Relaxed structures: CdCoO2

Hydrostatic pressure was applied to CdCoO2. The atoms and the lattice relaxed at each pressure.

CdCoO2 (Pmmm), spin-polarized, unstable to distortion according to a learned potential, relaxed in vdW-DF-C09 (SIESTA):
{"group": "Pmmm", "cell": {"a": 3.119, "b": 3.217, "c": 4.519}, "sites": [["Cd", "1a", 0, 0, 0], ["Co", "1h", 0.5, 0.5, 0.5], ["O", "1c", 0, 0, 0.5], ["O", "1f", 0.5, 0.5, 0]]}

CdCoO2 (Pmmm), at 4.5 GPa, spin-polarized, relaxed in PBE (VASP):
{"group": "Pmmm", "cell": {"a": 3.186, "b": 3.233, "c": 4.498}, "sites": [["Cd", "1a", 0, 0, 0], ["Co", "1h", 0.5, 0.5, 0.5], ["O", "1c", 0, 0, 0.5], ["O", "1f", 0.5, 0.5, 0]]}

CdCoO2 (Pmmm), at 4.5 GPa, spin-polarized, relaxed in vdW-DF-C09 (SIESTA):
{"group": "Pmmm", "cell": {"a": 3.084, "b": 3.197, "c": 4.48}, "sites": [["Cd", "1a", 0, 0, 0], ["Co", "1h", 0.5, 0.5, 0.5], ["O", "1c", 0, 0, 0.5], ["O", "1f", 0.5, 0.5, 0]]}
